Relaxed structures: LaNi2In

In LaNi2In, every In atom was replaced by Mg or Sn. Each began in the structure of LaNi2In, and the atoms and the lattice relaxed within its symmetry.

LaNi2In (R-3m), relaxed in optB88-vdW (VASP):
{"group": "R-3m", "cell": {"a": 4.473, "c": 13.947}, "sites": [["In", "3b", 0, 0, 0.5], ["La", "3a", 0, 0, 0], ["Ni", "6c", 0, 0, 0.202]]}

LaNi2In (R-3m), relaxed in MS-PBEl (VASP):
{"group": "R-3m", "cell": {"a": 4.444, "c": 14.036}, "sites": [["In", "3b", 0, 0, 0.5], ["La", "3a", 0, 0, 0], ["Ni", "6c", 0, 0, 0.1959]]}

LaNi2In (R-3m), relaxed in r2SCAN+SOC (our DFT code):
{"group": "R-3m", "cell": {"a": 4.448, "c": 14.093}, "sites": [["In", "3b", 0, 0, 0.5], ["La", "3a", 0, 0, 0], ["Ni", "6c", 0, 0, 0.1953]]}

LaNi2In (R-3m), relaxed in HSE06 (our DFT code):
{"group": "R-3m", "cell": {"a": 4.465, "c": 13.894}, "sites": [["In", "3b", 0, 0, 0.5], ["La", "3a", 0, 0, 0], ["Ni", "6c", 0, 0, 0.1991]]}

LaNi2In (R-3m), relaxed in HSE12s+SOC (our DFT code):
{"group": "R-3m", "cell": {"a": 4.458, "c": 13.887}, "sites": [["In", "3b", 0, 0, 0.5], ["La", "3a", 0, 0, 0], ["Ni", "6c", 0, 0, 0.2003]]}

LaNi2In (R-3m), relaxed in vdW-DF-C09 (SIESTA):
{"group": "R-3m", "cell": {"a": 4.416, "c": 13.616}, "sites": [["In", "3b", 0, 0, 0.5], ["La", "3a", 0, 0, 0], ["Ni", "6c", 0, 0, 0.2017]]}

LaNi2Mg (R-3m), relaxed in PBEsol (our DFT code) (doubtful: two programs disagree under PBEsol):
{"group": "R-3m", "cell": {"a": 4.374, "c": 13.713}, "sites": [["La", "3a", 0, 0, 0], ["Mg", "3b", 0, 0, 0.5], ["Ni", "6c", 0, 0, 0.1973]]}

LaNi2Mg (R-3m), relaxed in optB88-vdW (VASP):
{"group": "R-3m", "cell": {"a": 4.386, "c": 14.038}, "sites": [["La", "3a", 0, 0, 0], ["Mg", "3b", 0, 0, 0.5], ["Ni", "6c", 0, 0, 0.2016]]}

LaNi2Mg (R-3m), relaxed in r2SCAN+SOC (our DFT code):
{"group": "R-3m", "cell": {"a": 4.406, "c": 13.976}, "sites": [["La", "3a", 0, 0, 0], ["Mg", "3b", 0, 0, 0.5], ["Ni", "6c", 0, 0, 0.1946]]}

LaNi2Mg (R-3m), relaxed in HSE06 (our DFT code):
{"group": "R-3m", "cell": {"a": 4.387, "c": 14.006}, "sites": [["La", "3a", 0, 0, 0], ["Mg", "3b", 0, 0, 0.5], ["Ni", "6c", 0, 0, 0.2003]]}

LaNi2Mg (R-3m), relaxed in HSE12s+SOC (our DFT code):
{"group": "R-3m", "cell": {"a": 4.372, "c": 14.047}, "sites": [["La", "3a", 0, 0, 0], ["Mg", "3b", 0, 0, 0.5], ["Ni", "6c", 0, 0, 0.2021]]}

LaNi2Mg (R-3m), relaxed in vdW-DF-C09 (SIESTA):
{"group": "R-3m", "cell": {"a": 4.319, "c": 13.76}, "sites": [["La", "3a", 0, 0, 0], ["Mg", "3b", 0, 0, 0.5], ["Ni", "6c", 0, 0, 0.2007]]}

LaNi2Sn (R-3m), relaxed in PBEsol (our DFT code):
{"group": "R-3m", "cell": {"a": 4.37, "c": 14.172}, "sites": [["La", "3a", 0, 0, 0], ["Ni", "6c", 0, 0, 0.1969], ["Sn", "3b", 0, 0, 0.5]]}

LaNi2Sn (R-3m), relaxed in optB88-vdW (VASP):
{"group": "R-3m", "cell": {"a": 4.424, "c": 14.337}, "sites": [["La", "3a", 0, 0, 0], ["Ni", "6c", 0, 0, 0.1999], ["Sn", "3b", 0, 0, 0.5]]}

LaNi2Sn (R-3m), relaxed in MS-PBEl (VASP):
{"group": "R-3m", "cell": {"a": 4.38, "c": 14.41}, "sites": [["La", "3a", 0, 0, 0], ["Ni", "6c", 0, 0, 0.1966], ["Sn", "3b", 0, 0, 0.5]]}

LaNi2Sn (R-3m), relaxed in r2SCAN+SOC (our DFT code):
{"group": "R-3m", "cell": {"a": 4.393, "c": 14.493}, "sites": [["La", "3a", 0, 0, 0], ["Ni", "6c", 0, 0, 0.1949], ["Sn", "3b", 0, 0, 0.5]]}

LaNi2Sn (R-3m), relaxed in HSE06 (our DFT code):
{"group": "R-3m", "cell": {"a": 4.409, "c": 14.312}, "sites": [["La", "3a", 0, 0, 0], ["Ni", "6c", 0, 0, 0.1956], ["Sn", "3b", 0, 0, 0.5]]}

LaNi2Sn (R-3m), relaxed in HSE12s+SOC (our DFT code):
{"group": "R-3m", "cell": {"a": 4.404, "c": 14.3}, "sites": [["La", "3a", 0, 0, 0], ["Ni", "6c", 0, 0, 0.1955], ["Sn", "3b", 0, 0, 0.5]]}

LaNi2Sn (R-3m), relaxed in vdW-DF-C09 (SIESTA):
{"group": "R-3m", "cell": {"a": 4.372, "c": 13.994}, "sites": [["La", "3a", 0, 0, 0], ["Ni", "6c", 0, 0, 0.1997], ["Sn", "3b", 0, 0, 0.5]]}

LaNi2Mg (R-3m), held on the lattice of LaNi2In, relaxed in r2SCAN (our DFT code):
{"group": "R-3m", "cell": {"a": 4.45, "c": 14.088}, "sites": [["La", "3a", 0, 0, 0], ["Mg", "3b", 0, 0, 0.5], ["Ni", "6c", 0, 0, 0.1925]]}

LaNi2Mg (R-3m), held on the lattice of LaNi2In, relaxed in PBEsol (our DFT code):
{"group": "R-3m", "cell": {"a": 4.418, "c": 13.801}, "sites": [["La", "3a", 0, 0, 0], ["Mg", "3b", 0, 0, 0.5], ["Ni", "6c", 0, 0, 0.1953]]}

LaNi2Mg (R-3m), held on the lattice of LaNi2In, relaxed in optB88-vdW (VASP):
{"group": "R-3m", "cell": {"a": 4.473, "c": 13.947}, "sites": [["La", "3a", 0, 0, 0], ["Mg", "3b", 0, 0, 0.5], ["Ni", "6c", 0, 0, 0.1997]]}

LaNi2Mg (R-3m), held on the lattice of LaNi2In, relaxed in r2SCAN+SOC (our DFT code):
{"group": "R-3m", "cell": {"a": 4.448, "c": 14.093}, "sites": [["La", "3a", 0, 0, 0], ["Mg", "3b", 0, 0, 0.5], ["Ni", "6c", 0, 0, 0.1927]]}

LaNi2Mg (R-3m), held on the lattice of LaNi2In, relaxed in HSE06 (our DFT code):
{"group": "R-3m", "cell": {"a": 4.465, "c": 13.894}, "sites": [["La", "3a", 0, 0, 0], ["Mg", "3b", 0, 0, 0.5], ["Ni", "6c", 0, 0, 0.1986]]}

LaNi2Mg (R-3m), held on the lattice of LaNi2In, relaxed in HSE12s+SOC (our DFT code):
{"group": "R-3m", "cell": {"a": 4.458, "c": 13.887}, "sites": [["La", "3a", 0, 0, 0], ["Mg", "3b", 0, 0, 0.5], ["Ni", "6c", 0, 0, 0.2008]]}

LaNi2Mg (R-3m), held on the lattice of LaNi2In, relaxed in vdW-DF-C09 (SIESTA):
{"group": "R-3m", "cell": {"a": 4.416, "c": 13.615}, "sites": [["La", "3a", 0, 0, 0], ["Mg", "3b", 0, 0, 0.5], ["Ni", "6c", 0, 0, 0.1977]]}
